Relaxed structures: Zn8S3Se3Te2

In Zn8S3Se3Te2, one Te atom in 6 (site 1 of 2) was replaced by As, Sb or Bi. All runs used one cell of 48 atoms, in which the atoms and the lattice relaxed.

Zn8S3Se3Te2 (P3m1), relaxed in r2SCAN:
{"group": "P3m1", "cell": {"a": 4.013, "c": 26.298}, "sites": [["S", "1b", "1/3", "2/3", 0.0243], ["S", "1b", "1/3", "2/3", 0.529], ["S", "1c", "2/3", "1/3", 0.7849], ["Se", "1a", 0, 0, 0.41], ["Se", "1a", 0, 0, 0.9054], ["Se", "1c", "2/3", "1/3", 0.2854], ["Te", "1a", 0, 0, 0.1541], ["Te", "1a", 0, 0, 0.6587], ["Zn", "1a", 0, 0, 0.2541], ["Zn", "1a", 0, 0, 0.5035], ["Zn", "1a", 0, 0, 0.759], ["Zn", "1a", 0, 0, 0.9988], ["Zn", "1b", "1/3", "2/3", 0.1127], ["Zn", "1b", "1/3", "2/3", 0.6174], ["Zn", "1c", "2/3", "1/3", 0.3789], ["Zn", "1c", "2/3", "1/3", 0.8739]]}

Zn8S3Se3Te2 (P3m1), relaxed in PBEsol:
{"group": "P3m1", "cell": {"a": 3.985, "c": 26.138}, "sites": [["S", "1b", "1/3", "2/3", 0.0241], ["S", "1b", "1/3", "2/3", 0.5289], ["S", "1c", "2/3", "1/3", 0.7847], ["Se", "1a", 0, 0, 0.4101], ["Se", "1a", 0, 0, 0.9054], ["Se", "1c", "2/3", "1/3", 0.2853], ["Te", "1a", 0, 0, 0.1542], ["Te", "1a", 0, 0, 0.6589], ["Zn", "1a", 0, 0, 0.2541], ["Zn", "1a", 0, 0, 0.5037], ["Zn", "1a", 0, 0, 0.7591], ["Zn", "1a", 0, 0, 0.9989], ["Zn", "1b", "1/3", "2/3", 0.1125], ["Zn", "1b", "1/3", "2/3", 0.6173], ["Zn", "1c", "2/3", "1/3", 0.3789], ["Zn", "1c", "2/3", "1/3", 0.8738]]}

Zn8S3Se3Te2 (P3m1), relaxed in r2SCAN+D3(BJ)-ATM:
{"group": "P3m1", "cell": {"a": 3.995, "c": 26.195}, "sites": [["S", "1b", "1/3", "2/3", 0.0242], ["S", "1b", "1/3", "2/3", 0.5289], ["S", "1c", "2/3", "1/3", 0.7848], ["Se", "1a", 0, 0, 0.41], ["Se", "1a", 0, 0, 0.9054], ["Se", "1c", "2/3", "1/3", 0.2854], ["Te", "1a", 0, 0, 0.1542], ["Te", "1a", 0, 0, 0.6588], ["Zn", "1a", 0, 0, 0.2541], ["Zn", "1a", 0, 0, 0.5035], ["Zn", "1a", 0, 0, 0.7591], ["Zn", "1a", 0, 0, 0.9989], ["Zn", "1b", "1/3", "2/3", 0.1126], ["Zn", "1b", "1/3", "2/3", 0.6173], ["Zn", "1c", "2/3", "1/3", 0.3789], ["Zn", "1c", "2/3", "1/3", 0.8739]]}

As substituting for Te (site 1 of 2) in Zn8S3Se3Te2 (P3m1), 1 in 6, spin-polarized, relaxed in r2SCAN:
{"group": "P31m", "cell": {"a": 6.9, "c": 26.335}, "sites": [["As", "1a", 0, 0, 0.3404], ["S", "3c", 0, 0.3321, 0.2163], ["S", "3c", 0, 0.6666, 0.9761], ["S", "3c", 0, 0.6682, 0.4695], ["Se", "1a", 0, 0, 0.0952], ["Se", "1a", 0, 0, 0.5894], ["Se", "2b", "1/3", "2/3", 0.0955], ["Se", "2b", "1/3", "2/3", 0.5884], ["Se", "3c", 0, 0.3336, 0.7137], ["Te", "1a", 0, 0, 0.8454], ["Te", "2b", "1/3", "2/3", 0.3418], ["Te", "2b", "1/3", "2/3", 0.8455], ["Zn", "1a", 0, 0, 0.0026], ["Zn", "1a", 0, 0, 0.2484], ["Zn", "1a", 0, 0, 0.4959], ["Zn", "1a", 0, 0, 0.745], ["Zn", "2b", "1/3", "2/3", 0.0028], ["Zn", "2b", "1/3", "2/3", 0.2412], ["Zn", "2b", "1/3", "2/3", 0.4945], ["Zn", "2b", "1/3", "2/3", 0.7452], ["Zn", "3c", 0, 0.3325, 0.128], ["Zn", "3c", 0, 0.3341, 0.62], ["Zn", "3c", 0, 0.6667, 0.8883], ["Zn", "3c", 0, 0.6927, 0.3807]]}

As substituting for Te (site 1 of 2) in Zn8S3Se3Te2 (P3m1), 1 in 6, spin-polarized, relaxed in PBEsol:
{"group": "P31m", "cell": {"a": 6.851, "c": 26.186}, "sites": [["As", "1a", 0, 0, 0.34], ["S", "3c", 0, 0.3319, 0.2164], ["S", "3c", 0, 0.6666, 0.9762], ["S", "3c", 0, 0.6681, 0.4695], ["Se", "1a", 0, 0, 0.0952], ["Se", "1a", 0, 0, 0.5893], ["Se", "2b", "1/3", "2/3", 0.0955], ["Se", "2b", "1/3", "2/3", 0.5882], ["Se", "3c", 0, 0.3336, 0.7137], ["Te", "1a", 0, 0, 0.8452], ["Te", "2b", "1/3", "2/3", 0.3417], ["Te", "2b", "1/3", "2/3", 0.8453], ["Zn", "1a", 0, 0, 0.0025], ["Zn", "1a", 0, 0, 0.2479], ["Zn", "1a", 0, 0, 0.4958], ["Zn", "1a", 0, 0, 0.7451], ["Zn", "2b", "1/3", "2/3", 0.0027], ["Zn", "2b", "1/3", "2/3", 0.2412], ["Zn", "2b", "1/3", "2/3", 0.4943], ["Zn", "2b", "1/3", "2/3", 0.7453], ["Zn", "3c", 0, 0.3326, 0.1281], ["Zn", "3c", 0, 0.3342, 0.62], ["Zn", "3c", 0, 0.6668, 0.8886], ["Zn", "3c", 0, 0.6924, 0.3809]]}

As substituting for Te (site 1 of 2) in Zn8S3Se3Te2 (P3m1), 1 in 6, spin-polarized, relaxed in r2SCAN+D3(BJ)-ATM:
{"group": "P31m", "cell": {"a": 6.87, "c": 26.234}, "sites": [["As", "1a", 0, 0, 0.3402], ["S", "3c", 0, 0.3319, 0.2164], ["S", "3c", 0, 0.6666, 0.9761], ["S", "3c", 0, 0.6682, 0.4695], ["Se", "1a", 0, 0, 0.0952], ["Se", "1a", 0, 0, 0.5894], ["Se", "2b", "1/3", "2/3", 0.0955], ["Se", "2b", "1/3", "2/3", 0.5883], ["Se", "3c", 0, 0.3336, 0.7137], ["Te", "1a", 0, 0, 0.8453], ["Te", "2b", "1/3", "2/3", 0.3418], ["Te", "2b", "1/3", "2/3", 0.8454], ["Zn", "1a", 0, 0, 0.0025], ["Zn", "1a", 0, 0, 0.2482], ["Zn", "1a", 0, 0, 0.4959], ["Zn", "1a", 0, 0, 0.745], ["Zn", "2b", "1/3", "2/3", 0.0027], ["Zn", "2b", "1/3", "2/3", 0.2412], ["Zn", "2b", "1/3", "2/3", 0.4944], ["Zn", "2b", "1/3", "2/3", 0.7453], ["Zn", "3c", 0, 0.3325, 0.128], ["Zn", "3c", 0, 0.3342, 0.62], ["Zn", "3c", 0, 0.6667, 0.8884], ["Zn", "3c", 0, 0.6927, 0.3809]]}

Sb substituting for Te (site 1 of 2) in Zn8S3Se3Te2 (P3m1), 1 in 6, relaxed in r2SCAN:
{"group": "P31m", "cell": {"a": 6.922, "c": 26.441}, "sites": [["S", "3c", 0, 0.3351, 0.2138], ["S", "3c", 0, 0.6654, 0.472], ["S", "3c", 0, 0.6669, 0.9751], ["Sb", "1a", 0, 0, 0.3395], ["Se", "1a", 0, 0, 0.094], ["Se", "1a", 0, 0, 0.5903], ["Se", "2b", "1/3", "2/3", 0.0935], ["Se", "2b", "1/3", "2/3", 0.5907], ["Se", "3c", 0, 0.3333, 0.7148], ["Te", "1a", 0, 0, 0.8457], ["Te", "2b", "1/3", "2/3", 0.3412], ["Te", "2b", "1/3", "2/3", 0.8457], ["Zn", "1a", 0, 0, 0.0011], ["Zn", "1a", 0, 0, 0.2419], ["Zn", "1a", 0, 0, 0.4973], ["Zn", "1a", 0, 0, 0.7463], ["Zn", "2b", "1/3", "2/3", 0.0007], ["Zn", "2b", "1/3", "2/3", 0.2393], ["Zn", "2b", "1/3", "2/3", 0.4978], ["Zn", "2b", "1/3", "2/3", 0.7463], ["Zn", "3c", 0, 0.333, 0.6219], ["Zn", "3c", 0, 0.3341, 0.1254], ["Zn", "3c", 0, 0.6668, 0.8873], ["Zn", "3c", 0, 0.6752, 0.3842]]}

Sb substituting for Te (site 1 of 2) in Zn8S3Se3Te2 (P3m1), 1 in 6, relaxed in PBEsol:
{"group": "P31m", "cell": {"a": 6.872, "c": 26.292}, "sites": [["S", "3c", 0, 0.3349, 0.2139], ["S", "3c", 0, 0.6654, 0.472], ["S", "3c", 0, 0.6669, 0.9753], ["Sb", "1a", 0, 0, 0.3391], ["Se", "1a", 0, 0, 0.094], ["Se", "1a", 0, 0, 0.5901], ["Se", "2b", "1/3", "2/3", 0.0935], ["Se", "2b", "1/3", "2/3", 0.5905], ["Se", "3c", 0, 0.3333, 0.7148], ["Te", "1a", 0, 0, 0.8455], ["Te", "2b", "1/3", "2/3", 0.3409], ["Te", "2b", "1/3", "2/3", 0.8456], ["Zn", "1a", 0, 0, 0.0011], ["Zn", "1a", 0, 0, 0.2415], ["Zn", "1a", 0, 0, 0.497], ["Zn", "1a", 0, 0, 0.7463], ["Zn", "2b", "1/3", "2/3", 0.0007], ["Zn", "2b", "1/3", "2/3", 0.2394], ["Zn", "2b", "1/3", "2/3", 0.4976], ["Zn", "2b", "1/3", "2/3", 0.7463], ["Zn", "3c", 0, 0.3329, 0.6219], ["Zn", "3c", 0, 0.3342, 0.1256], ["Zn", "3c", 0, 0.6668, 0.8876], ["Zn", "3c", 0, 0.6751, 0.3843]]}

Sb substituting for Te (site 1 of 2) in Zn8S3Se3Te2 (P3m1), 1 in 6, relaxed in r2SCAN+D3(BJ)-ATM:
{"group": "P31m", "cell": {"a": 6.892, "c": 26.34}, "sites": [["S", "3c", 0, 0.335, 0.2139], ["S", "3c", 0, 0.6654, 0.472], ["S", "3c", 0, 0.6669, 0.9752], ["Sb", "1a", 0, 0, 0.3393], ["Se", "1a", 0, 0, 0.094], ["Se", "1a", 0, 0, 0.5903], ["Se", "2b", "1/3", "2/3", 0.0935], ["Se", "2b", "1/3", "2/3", 0.5906], ["Se", "3c", 0, 0.3333, 0.7148], ["Te", "1a", 0, 0, 0.8456], ["Te", "2b", "1/3", "2/3", 0.3411], ["Te", "2b", "1/3", "2/3", 0.8456], ["Zn", "1a", 0, 0, 0.0011], ["Zn", "1a", 0, 0, 0.2417], ["Zn", "1a", 0, 0, 0.4972], ["Zn", "1a", 0, 0, 0.7463], ["Zn", "2b", "1/3", "2/3", 0.0007], ["Zn", "2b", "1/3", "2/3", 0.2393], ["Zn", "2b", "1/3", "2/3", 0.4978], ["Zn", "2b", "1/3", "2/3", 0.7463], ["Zn", "3c", 0, 0.333, 0.6219], ["Zn", "3c", 0, 0.3341, 0.1254], ["Zn", "3c", 0, 0.6668, 0.8874], ["Zn", "3c", 0, 0.6752, 0.3843]]}

Bi substituting for Te (site 1 of 2) in Zn8S3Se3Te2 (P3m1), 1 in 6, relaxed in r2SCAN:
{"group": "P31m", "cell": {"a": 6.929, "c": 26.486}, "sites": [["Bi", "1a", 0, 0, 0.3386], ["S", "3c", 0, 0.3365, 0.213], ["S", "3c", 0, 0.6645, 0.4729], ["S", "3c", 0, 0.667, 0.9748], ["Se", "1a", 0, 0, 0.0937], ["Se", "1a", 0, 0, 0.5906], ["Se", "2b", "1/3", "2/3", 0.0928], ["Se", "2b", "1/3", "2/3", 0.5915], ["Se", "3c", 0, 0.3331, 0.7152], ["Te", "1a", 0, 0, 0.8457], ["Te", "2b", "1/3", "2/3", 0.3411], ["Te", "2b", "1/3", "2/3", 0.8457], ["Zn", "1a", 0, 0, 0.0008], ["Zn", "1a", 0, 0, 0.2388], ["Zn", "1a", 0, 0, 0.4975], ["Zn", "1a", 0, 0, 0.7465], ["Zn", "2b", "1/3", "2/3", 0.0002], ["Zn", "2b", "1/3", "2/3", 0.2392], ["Zn", "2b", "1/3", "2/3", 0.4989], ["Zn", "2b", "1/3", "2/3", 0.7464], ["Zn", "3c", 0, 0.3326, 0.6224], ["Zn", "3c", 0, 0.3349, 0.1246], ["Zn", "3c", 0, 0.6668, 0.8871], ["Zn", "3c", 0, 0.669, 0.3854]]}

Bi substituting for Te (site 1 of 2) in Zn8S3Se3Te2 (P3m1), 1 in 6, relaxed in PBEsol:
{"group": "P31m", "cell": {"a": 6.88, "c": 26.338}, "sites": [["Bi", "1a", 0, 0, 0.3382], ["S", "3c", 0, 0.3364, 0.2131], ["S", "3c", 0, 0.6645, 0.473], ["S", "3c", 0, 0.667, 0.975], ["Se", "1a", 0, 0, 0.0937], ["Se", "1a", 0, 0, 0.5904], ["Se", "2b", "1/3", "2/3", 0.0927], ["Se", "2b", "1/3", "2/3", 0.5914], ["Se", "3c", 0, 0.3331, 0.7152], ["Te", "1a", 0, 0, 0.8456], ["Te", "2b", "1/3", "2/3", 0.3409], ["Te", "2b", "1/3", "2/3", 0.8456], ["Zn", "1a", 0, 0, 0.0008], ["Zn", "1a", 0, 0, 0.2382], ["Zn", "1a", 0, 0, 0.4973], ["Zn", "1a", 0, 0, 0.7467], ["Zn", "2b", "1/3", "2/3", 0.0001], ["Zn", "2b", "1/3", "2/3", 0.2392], ["Zn", "2b", "1/3", "2/3", 0.4988], ["Zn", "2b", "1/3", "2/3", 0.7465], ["Zn", "3c", 0, 0.3324, 0.6224], ["Zn", "3c", 0, 0.3351, 0.1247], ["Zn", "3c", 0, 0.6668, 0.8873], ["Zn", "3c", 0, 0.6688, 0.3855]]}

Bi substituting for Te (site 1 of 2) in Zn8S3Se3Te2 (P3m1), 1 in 6, relaxed in r2SCAN+D3(BJ)-ATM:
{"group": "P31m", "cell": {"a": 6.899, "c": 26.381}, "sites": [["Bi", "1a", 0, 0, 0.3384], ["S", "3c", 0, 0.3365, 0.2131], ["S", "3c", 0, 0.6645, 0.4729], ["S", "3c", 0, 0.667, 0.9749], ["Se", "1a", 0, 0, 0.0937], ["Se", "1a", 0, 0, 0.5905], ["Se", "2b", "1/3", "2/3", 0.0928], ["Se", "2b", "1/3", "2/3", 0.5914], ["Se", "3c", 0, 0.3331, 0.7151], ["Te", "1a", 0, 0, 0.8456], ["Te", "2b", "1/3", "2/3", 0.3411], ["Te", "2b", "1/3", "2/3", 0.8456], ["Zn", "1a", 0, 0, 0.0008], ["Zn", "1a", 0, 0, 0.2386], ["Zn", "1a", 0, 0, 0.4974], ["Zn", "1a", 0, 0, 0.7465], ["Zn", "2b", "1/3", "2/3", 0.0001], ["Zn", "2b", "1/3", "2/3", 0.2392], ["Zn", "2b", "1/3", "2/3", 0.4988], ["Zn", "2b", "1/3", "2/3", 0.7464], ["Zn", "3c", 0, 0.3325, 0.6224], ["Zn", "3c", 0, 0.335, 0.1247], ["Zn", "3c", 0, 0.6668, 0.8872], ["Zn", "3c", 0, 0.6692, 0.3854]]}
